Tetragonal Sr2CoPd3Al4 from first principles

This crystal was modelled from Sr2PtPd3Ga4 (P-4m2) by replacing Pt by Co, then replacing Ga by Al. Under PBEsol, the cell relaxed in another spin state than its last run found. The relaxed state has a net moment of 0.4 μB per cell, against 0.0, and lies 0.014 eV per cell lower.

How was it computed?
The geometry is from PBEsol (VASP, 500 eV cutoff) under symmetry constraints. Single-point runs followed with MS-PBEl (VASP). Values from the machine-learned potential PET-OMat-S and r2SCAN (GPAW) follow a separate relaxation.

Computing times, on virtual CPUs of a shared Intel Xeon server
Method | k-points | One run
PBEsol (VASP) | 7×7×3 | not given
MS-PBEl (VASP) | 7×7×3 | not given
r2SCAN (GPAW) | 7×7×3 | 8.7 min on 8 CPUs
PET-OMat-S | n/a | under 1 s on 1 CPU
One run is the wall time to compute the 10-atom cell from scratch, at fixed geometry with those k-points, plus any analysis of its bands, orbitals and charges, which differs between methods.

MS-PBEl is a meta-GGA “made simple”, meant for molecules on metals. The density of states is a broadened average over interpolated bands, and can be 20% or more from the value at the Fermi level itself. The spins were started parallel, and another order may lie lower.

Where are the atoms?
data_Sr2CoPd3Al4
_symmetry_space_group_name_H-M 'P-4m2'
_symmetry_Int_Tables_number 115
_cell_length_a 4.334
_cell_length_b 4.334
_cell_length_c 10.153
_cell_angle_alpha 90
_cell_angle_beta 90
_cell_angle_gamma 90
loop_
_atom_site_label
_atom_site_fract_x
_atom_site_fract_y
_atom_site_fract_z
Al1 0.5 0.5 0.5
Al2 0 0 0.5
Al3 0.5 0 0.1122
Sr1 0 0.5 0.2388
Pd1 0 0 0
Pd2 0.5 0 0.3678
Co1 0.5 0.5 0

What does the calculation predict?
Property | Method and value
Formation energy (eV/atom) | PBEsol gives −0.581, PET-OMat-S gives −0.603
Spin moment per atom (μB) | PBEsol gives 0.00, MS-PBEl gives 0.08, r2SCAN gives 0.14
Volume per atom (Å³) | PBEsol gives 19.07, PET-OMat-S gives 19.82
Bulk modulus (GPa) | PET-OMat-S gives 74
Density of states at E_F (states/eV per atom) | PBEsol gives 0.64, MS-PBEl gives 0.55, r2SCAN gives 0.48

It has no band gap in PBEsol.

What is known of its stability?
At 0 K, PET-OMat-S finds no imaginary vibration in a supercell of 40 atoms.